Relaxed structures: Al2O3

Films of Al2O3 with (11-20) faces were cut to different thicknesses. Each has the bulk's composition, and bare surfaces. The in-plane lattice was held at the bulk's, and all atoms relaxed.

The (11-20) surface of Al2O3 (R3m), 4.5 Å film, relaxed in r2SCAN:
15
Lattice="6.0345 0.0092 0 -1.501 4.9781 0 0 0 16.0157" pbc="T T F"
O 3.526 4.774 5.93
Al 0.112 1.069 6.395
O 1.916 1.758 6.384
O -0.453 2.678 6.506
Al 2.561 3.507 6.626
O 0.647 0.254 8.008
Al 2.449 1.075 8.008
O 3.477 2.74 8.008
Al -0.855 3.385 8.008
O 1.645 4.4 8.008
Al 2.561 3.507 9.39
O -0.453 2.678 9.51
Al 0.112 1.069 9.621
O 1.916 1.758 9.631
O 3.526 4.774 10.086

The (11-20) surface of Al2O3 (R3m), 6.0 Å film, relaxed in r2SCAN:
20
Lattice="6.0345 0.0092 0 -1.501 4.9781 0 0 0 17.5235" pbc="T T F"
O 1.933 1.843 6.288
O 4.134 4.471 6.456
Al 0.302 1.105 6.667
Al 2.655 3.454 6.754
O 5.06 2.187 6.866
O 1.144 4.364 6.897
Al -0.486 3.707 7.577
Al 2.759 1.009 7.797
O 0.953 0.553 8.324
O 2.956 2.769 8.387
O 3.706 0.28 9.137
O 0.202 3.042 9.2
Al 2.009 3.498 9.726
Al 0.265 1.218 9.946
O 1.894 1.875 10.626
O 4.309 4.676 10.657
Al 3.406 0.965 10.77
Al -0.448 3.594 10.856
O 4.884 1.982 11.067
O 1.183 4.332 11.235

The (11-20) surface of Al2O3 (R3m), 7.5 Å film, relaxed in r2SCAN:
25
Lattice="6.0345 0.0092 0 -1.501 4.9781 0 0 0 19.0313" pbc="T T F"
O 3.55 4.702 5.926
Al 0.188 0.964 6.426
O 2.051 1.673 6.534
O -0.49 2.517 6.505
Al 2.62 3.438 6.684
Al -0.664 3.459 7.912
O 1.385 4.198 7.868
O 0.458 0.2 8.032
Al 2.925 1.078 8.079
O 3.566 2.911 8.151
O 4.265 0.526 9.516
Al 0.056 1.057 9.516
O 1.923 1.642 9.516
O -0.249 2.809 9.516
Al 2.392 3.587 9.516
O 3.566 2.911 10.881
O 0.458 0.2 10.999
Al 2.925 1.078 10.953
Al -0.664 3.459 11.12
O 1.385 4.198 11.164
Al 2.62 3.438 12.348
O 2.051 1.673 12.498
O -0.49 2.517 12.527
Al 0.188 0.964 12.605
O 3.55 4.702 13.105

The (11-20) surface of Al2O3 (R3m), 9.0 Å film, relaxed in r2SCAN:
30
Lattice="6.0345 0.0092 0 -1.501 4.9781 0 0 0 20.5391" pbc="T T F"
O 3.597 4.662 5.963
Al 0.217 0.946 6.444
O -0.489 2.486 6.484
O 2.06 1.655 6.561
Al 2.623 3.42 6.705
Al -0.676 3.437 7.878
O 1.389 4.178 7.869
O 0.509 0.189 8.061
Al 2.926 1.053 8.12
O 3.565 2.9 8.17
O 4.303 0.51 9.505
Al 0.101 1.05 9.533
O -0.311 2.752 9.471
Al 2.4 3.568 9.541
O 1.976 1.64 9.6
O 1.226 4.129 10.939
Al 3.151 1.079 10.998
O 3.553 2.999 11.034
Al -0.65 3.539 11.006
O 0.439 0.263 11.068
O 4.315 0.411 12.369
Al 2.175 3.542 12.419
O -0.241 2.678 12.478
Al 0.074 0.948 12.661
O 2.139 1.689 12.67
Al 3.373 0.931 13.834
O 1.31 4.144 13.978
Al -0.533 3.435 14.095
O -1.239 4.975 14.056
O 4.348 2.173 14.576
